Li6Sn5Al (P3m1)

Li6Sn5Al was built from Li6In5Ga (P3m1; itself made from LiIn by substitution) by replacing Ga by Al, then replacing In by Sn.

The geometry is from PBE (VASP, 520 eV cutoff) under symmetry constraints. Values from the machine-learned potential PET-MAD-S 1.6 follow a separate relaxation.

Computing times, on virtual CPUs of a shared server
Method | k-points | One run
PBE (VASP) | 8×8×3 | 3.7 min on 1 CPU
PET-MAD-S 1.6 | n/a | under 1 s on 1 CPU
One run is the wall time to compute the 12-atom cell from scratch, at fixed geometry with those k-points, plus any analysis of its bands, orbitals and charges, which differs between methods.

An atom moved by 1.2 Å as the cell relaxed, so its bonds may not be those that it was built with. A machine-learned potential finds that this structure, once disturbed, distorts and gains at least 13 meV per atom. The density of states is a broadened average over interpolated bands, and can be 20% or more from the value at the Fermi level itself.

data_Li6Sn5Al
_symmetry_space_group_name_H-M 'P3m1'
_symmetry_Int_Tables_number 156
_cell_length_a 4.727
_cell_length_b 4.727
_cell_length_c 12.696
_cell_angle_alpha 90
_cell_angle_beta 90
_cell_angle_gamma 120
loop_
_atom_site_label
_atom_site_fract_x
_atom_site_fract_y
_atom_site_fract_z
Li1 0.3333 0.6667 0.8318
Li2 0 0 0.6651
Li3 0 0 0.4265
Li4 0.6667 0.3333 0.501
Li5 0.6667 0.3333 0.2512
Li6 0.3333 0.6667 0.0884
Al1 0 0 0.9033
Sn1 0.6667 0.3333 0.0001
Sn2 0.6667 0.3333 0.7435
Sn3 0.3333 0.6667 0.5761
Sn4 0.3333 0.6667 0.3339
Sn5 0 0 0.1791

Property | PBE | PET-MAD-S 1.6
Formation energy (eV/atom) | −0.241 | −0.230
Volume per atom (Å³) | 20.48 | 20.09
Density of states within 0.4 eV of E_F (states/eV per atom) | 0.35 | n/a

It has no band gap in PBE, and the states at the Fermi level are mainly Sn p.

At 0 K, PET-MAD-S 1.6 finds a vibration that is very soft or unstable.